Relaxed structures: HfTaNbC3

In HfTaNbC3, one Ta atom in 4 was replaced by Sc, V or Zr. All runs used one cell of 24 atoms, in which the atoms and the lattice relaxed.

Sc substituting for Ta in HfTaNbC3 (P3m1), 1 in 4, relaxed in r2SCAN (VASP):
{"group": "P3m1", "cell": {"a": 6.412, "c": 7.852}, "sites": [["C", "1a", 0, 0, 0.4949], ["C", "1b", "1/3", "2/3", 0.8411], ["C", "1c", "2/3", "1/3", 0.1645], ["C", "3d", 0.0009, 0.5005, 0.495], ["C", "3d", 0.1694, 0.3388, 0.1668], ["C", "3d", 0.3406, 0.1703, 0.8381], ["Hf", "1c", "2/3", "1/3", 0.6617], ["Hf", "3d", 0.1664, 0.3328, 0.6674], ["Nb", "1b", "1/3", "2/3", 0.3347], ["Nb", "3d", 0.3327, 0.1663, 0.3277], ["Sc", "1a", 0, 0, 0.0031], ["Ta", "3d", 0.5006, 0.0012, 0.0049]]}

Sc substituting for Ta in HfTaNbC3 (P3m1), 1 in 4, relaxed in PBEsol (GPAW):
{"group": "P3m1", "cell": {"a": 6.372, "c": 7.812}, "sites": [["C", "1a", 0, 0, 0.493], ["C", "1b", "1/3", "2/3", 0.8419], ["C", "1c", "2/3", "1/3", 0.1656], ["C", "3d", 0.0007, 0.5004, 0.4932], ["C", "3d", 0.1689, 0.3378, 0.1674], ["C", "3d", 0.3398, 0.1699, 0.8395], ["Hf", "1c", "2/3", "1/3", 0.6618], ["Hf", "3d", 0.1664, 0.3329, 0.6673], ["Nb", "1b", "1/3", "2/3", 0.334], ["Nb", "3d", 0.3327, 0.1664, 0.3279], ["Sc", "1a", 0, 0, 0.0037], ["Ta", "3d", 0.5005, 0.0011, 0.0048]]}

V substituting for Ta in HfTaNbC3 (P3m1), 1 in 4, relaxed in r2SCAN (VASP):
{"group": "P3m1", "cell": {"a": 6.376, "c": 7.786}, "sites": [["C", "1a", 0, 0, 0.4952], ["C", "1b", "1/3", "2/3", 0.8408], ["C", "1c", "2/3", "1/3", 0.1638], ["C", "3d", 0.0011, 0.5005, 0.4948], ["C", "3d", 0.1644, 0.3288, 0.1615], ["C", "3d", 0.3321, 0.166, 0.8424], ["Hf", "1c", "2/3", "1/3", 0.6648], ["Hf", "3d", 0.1658, 0.3316, 0.669], ["Nb", "1b", "1/3", "2/3", 0.328], ["Nb", "3d", 0.3304, 0.1652, 0.3253], ["Ta", "3d", 0.5007, 0.0013, 0.005], ["V", "1a", 0, 0, 0.0137]]}

V substituting for Ta in HfTaNbC3 (P3m1), 1 in 4, relaxed in PBEsol (GPAW):
{"group": "P3m1", "cell": {"a": 6.339, "c": 7.749}, "sites": [["C", "1a", 0, 0, 0.4933], ["C", "1b", "1/3", "2/3", 0.8418], ["C", "1c", "2/3", "1/3", 0.165], ["C", "3d", 0.0008, 0.5004, 0.493], ["C", "3d", 0.1643, 0.3285, 0.1623], ["C", "3d", 0.3308, 0.1654, 0.8437], ["Hf", "1c", "2/3", "1/3", 0.6659], ["Hf", "3d", 0.1659, 0.3319, 0.6684], ["Nb", "1b", "1/3", "2/3", 0.3272], ["Nb", "3d", 0.3307, 0.1654, 0.3256], ["Ta", "3d", 0.5005, 0.0009, 0.0052], ["V", "1a", 0, 0, 0.012]]}

Zr substituting for Ta in HfTaNbC3 (P3m1), 1 in 4, relaxed in r2SCAN (VASP):
{"group": "P3m1", "cell": {"a": 6.425, "c": 7.864}, "sites": [["C", "1a", 0, 0, 0.495], ["C", "1b", "1/3", "2/3", 0.8409], ["C", "1c", "2/3", "1/3", 0.1645], ["C", "3d", 0.0003, 0.5001, 0.4952], ["C", "3d", 0.1701, 0.3402, 0.1674], ["C", "3d", 0.3404, 0.1702, 0.8377], ["Hf", "1c", "2/3", "1/3", 0.6625], ["Hf", "3d", 0.1668, 0.3337, 0.6654], ["Nb", "1b", "1/3", "2/3", 0.3318], ["Nb", "3d", 0.3341, 0.167, 0.3291], ["Ta", "3d", 0.5003, 0.0005, 0.0054], ["Zr", "1a", 0, 0, 0.0048]]}

Zr substituting for Ta in HfTaNbC3 (P3m1), 1 in 4, relaxed in PBEsol (GPAW):
{"group": "P3m1", "cell": {"a": 6.386, "c": 7.823}, "sites": [["C", "1a", 0, 0, 0.4931], ["C", "1b", "1/3", "2/3", 0.8418], ["C", "1c", "2/3", "1/3", 0.1655], ["C", "3d", 0.0002, 0.5001, 0.4933], ["C", "3d", 0.1697, 0.3394, 0.1682], ["C", "3d", 0.34, 0.17, 0.8388], ["Hf", "1c", "2/3", "1/3", 0.6623], ["Hf", "3d", 0.1668, 0.3336, 0.6655], ["Nb", "1b", "1/3", "2/3", 0.3316], ["Nb", "3d", 0.334, 0.167, 0.329], ["Ta", "3d", 0.5002, 0.0005, 0.0054], ["Zr", "1a", 0, 0, 0.0051]]}
